Orthorhombic Rh2CuNiAl2 from first principles

This crystal was built from RhCoAl (Fmmm; itself made from Al2Cu by substitution) by replacing Co by Cu, then replacing 50% of the Cu by Ni in an ordered pattern, then rearranging the Ni and Cu atoms into a pattern of space group Cmcm.

Method
Structure relaxed by r2SCAN in the program VASP. Also run on that structure: the hybrid HSE06 (VASP). Relaxed separately: PBEsol (Quantum ESPRESSO) and the machine-learned potential PET-OMat-S.

Computing times, on virtual CPUs of a shared Intel Xeon server
Method | k-points | One run
r2SCAN (VASP) | 6×6×6 | not given
r2SCAN (GPAW) | 6×6×6 | 12 min on 8 CPUs
PBEsol (Quantum ESPRESSO) | 6×6×6 | not given
MVS (VASP) | 6×6×6 | not given
HSE06 (VASP) | 6×6×6 | not given
PET-OMat-S | n/a | under 1 s on 1 CPU
One run is the wall time to compute the 12-atom cell from scratch, at fixed geometry with those k-points, plus any analysis of its bands, orbitals and charges, which differs between methods. HSE06 (VASP) takes its exact exchange from every second k-point along each axis.

The properties listed below are for a state with no moment on Ni. HSE06 tends to make a metal's bands too wide and its moments too large, so a GGA is often nearer to measurement. The density of states is a broadened average over interpolated bands, and can be 20% or more from the value at the Fermi level itself.

Properties
Property | Method and value
Formation energy (eV/atom) | r2SCAN gives −0.299, PBEsol gives −0.242, PET-OMat-S gives −0.276
Volume per atom (Å³) | r2SCAN gives 15.26, PBEsol gives 15.05, PET-OMat-S gives 15.62
Density of states within 0.4 eV of E_F (states/eV per atom) | r2SCAN gives 0.52, HSE06 gives 0.35, PBEsol gives 0.55

It has no band gap in r2SCAN, and the states at the Fermi level are mainly Ni d and Rh d. It has none in HSE06 either.

Stability
At 0 K, PET-OMat-S finds it unstable against strain.

Structure
The crystal is orthorhombic, Cmcm (No. 63), with a = 8.615 Å, b = 7.789 Å, c = 5.459 Å. Its sites are Al 8g (0.175, 0.252, 1/4); Ni 4c (0, 0.008, 1/4); Cu 4c (0, 0.520, 1/4); Rh 8e (0.247, 0, 0).